Relaxed structures: Li4NbFe3O12

One point defect at a time was put into Li4NbFe3O12: Li vacancy (site 4 of 4); Fe vacancy (site 3 of 3). The perfect cell has 40 atoms. Its lattice was held, and the atoms relaxed.

Li4NbFe3O12 (P2), spin-polarized, not the ground state, relaxed in PBEsol:
{"group": "P2", "cell": {"a": 4.836, "b": 8.083, "c": 4.848, "beta": 91.1}, "sites": [["Fe", "1a", 0, 0.6003, 0], ["Fe", "1b", 0, 0.7795, 0.5], ["Fe", "1c", 0.5, 0.3003, 0], ["Li", "1a", 0, 0.0031, 0], ["Li", "1b", 0, 0.3973, 0.5], ["Li", "1c", 0.5, 0.8596, 0], ["Li", "1d", 0.5, 0.5026, 0.5], ["Nb", "1d", 0.5, 0.0957, 0.5], ["O", "2e", 0.1942, 0.7711, 0.1839], ["O", "2e", 0.1961, 0.6182, 0.6813], ["O", "2e", 0.2386, 0.9398, 0.6442], ["O", "2e", 0.2517, 0.4561, 0.1472], ["O", "2e", 0.2901, 0.134, 0.1583], ["O", "2e", 0.3048, 0.2909, 0.6833]]}

A neutral Li vacancy (site 4 of 4) in Li4NbFe3O12 (P2), 40-atom cell, spin-polarized, not the ground state, relaxed in PBEsol:
39
Lattice="-4.7358 0 -4.854 4.9356 0 -4.8401 0 -8.0831 0" pbc="T T T"
O -1.304 -5.714 -8.167
O -0.786 -3.078 -8.153
O -0.985 -0.478 -7.959
Li 0.292 -4.813 -7.349
Fe 0.157 -1.806 -7.252
O 1.293 -0.508 -6.531
O 1.635 -5.757 -6.38
O 1.064 -3.097 -6.396
O -0.828 -1.859 -5.735
O 4.019 -1.838 -5.735
O -1.31 -6.985 -5.606
O 3.568 -6.996 -5.638
O -1.112 -4.397 -5.543
O 3.758 -4.408 -5.506
Fe 2.552 -5.626 -4.87
Li -2.331 -1.158 -4.876
Li 0.1 -8.037 -4.847
Fe -2.352 -5.626 -4.824
Fe 0.1 -3.238 -4.847
Li 2.53 -1.158 -4.818
O -3.558 -4.408 -4.188
O 1.312 -4.397 -4.151
O -3.368 -6.996 -4.056
O 1.51 -6.985 -4.088
O 1.027 -1.859 -3.959
O -3.819 -1.838 -3.959
O -1.435 -5.757 -3.315
O -0.864 -3.097 -3.298
O -1.093 -0.508 -3.163
Nb -2.368 -7.379 -2.427
Nb 2.468 -7.316 -2.42
Li 2.468 -4.051 -2.42
Fe 0.043 -1.806 -2.442
Li -0.092 -4.813 -2.345
O 1.185 -0.478 -1.735
O 1.504 -5.714 -1.527
O 0.985 -3.078 -1.541
Li 0 -8.061 0
Fe 0 -3.195 0

A neutral Li vacancy (site 4 of 4) in Li4NbFe3O12 (P2), 40-atom cell, spin-polarized, not the ground state, relaxed in r2SCAN:
39
Lattice="-4.7103 0 -4.8638 4.9233 0 -4.8638 0 -8.1097 0" pbc="T T T"
O -1.264 -5.731 -8.191
O -0.779 -3.08 -8.185
O -0.975 -0.475 -7.992
Li 0.324 -4.791 -7.386
Fe 0.164 -1.818 -7.272
O 1.682 -5.756 -6.467
O 1.284 -0.505 -6.529
O 1.076 -3.102 -6.417
O -0.824 -1.878 -5.762
O 4.008 -1.835 -5.771
O 3.563 -7.031 -5.66
O -1.304 -7.002 -5.615
O -1.102 -4.425 -5.558
O 3.76 -4.413 -5.538
Li 0.106 -8.074 -4.864
Fe -2.373 -5.647 -4.86
Fe 2.586 -5.647 -4.868
Fe 0.106 -3.257 -4.864
Li -2.32 -1.183 -4.904
Li 2.533 -1.183 -4.824
O -3.547 -4.413 -4.19
O 1.315 -4.425 -4.17
O -3.35 -7.031 -4.067
O 1.517 -7.002 -4.113
O 1.037 -1.878 -3.966
O -3.795 -1.835 -3.956
O -1.469 -5.756 -3.261
O -0.863 -3.102 -3.311
O -1.071 -0.505 -3.198
Fe 0.049 -1.818 -2.455
Nb -2.355 -7.439 -2.432
Nb 2.462 -7.346 -2.432
Li 2.462 -4.066 -2.432
Li -0.112 -4.791 -2.342
O 1.188 -0.475 -1.735
O 1.476 -5.731 -1.537
O 0.992 -3.08 -1.543
Fe 0 -3.197 0
Li 0 -0.003 0

A neutral Fe vacancy (site 3 of 3) in Li4NbFe3O12 (P2), 40-atom cell, spin-polarized, not the ground state, relaxed in PBEsol:
39
Lattice="-4.7358 0 -4.854 4.9356 0 -4.8401 0 -8.0831 0" pbc="T T T"
Fe 0.225 -3.315 -9.623
O 0.948 -1.762 -8.893
O 1.229 -7.066 -8.579
O -1.384 -5.819 -8.102
O -0.687 -3.139 -8.022
O -1.144 -0.541 -7.96
Li 0.376 -5.522 -7.758
Fe 0.005 -1.581 -7.303
Li -2.186 -4.058 -7.052
Nb -2.489 -7.057 -6.934
O 1.163 -0.476 -6.773
O 1.694 -5.656 -6.388
O 1.278 -2.935 -6.303
O -0.822 -1.87 -5.789
O 3.922 -1.884 -5.756
O 3.426 -7.147 -5.618
O -1.399 -7.432 -5.526
O 3.792 -4.38 -5.466
O -0.817 -4.224 -5.531
Fe 0.337 -3.279 -4.925
Li -2.355 -1.148 -4.91
Li 2.499 -0.878 -4.878
Li 4.896 -0.014 -4.87
Fe 2.47 -5.826 -4.815
Li 0.046 -0.077 -4.705
O -3.554 -4.282 -4.166
O 1.443 -7.035 -4.095
O 1.418 -4.345 -4.103
O 0.979 -1.769 -3.984
O -1.169 -5.67 -3.318
O -0.795 -3.097 -3.322
O -1.177 -0.552 -3.141
Nb -2.131 -7.027 -2.707
Li -2.305 -4.024 -2.484
Li 0.115 -4.666 -2.442
Fe -0.034 -1.772 -2.398
O 1.022 -0.44 -1.722
O 1.334 -5.643 -1.473
O 0.982 -3.02 -1.492
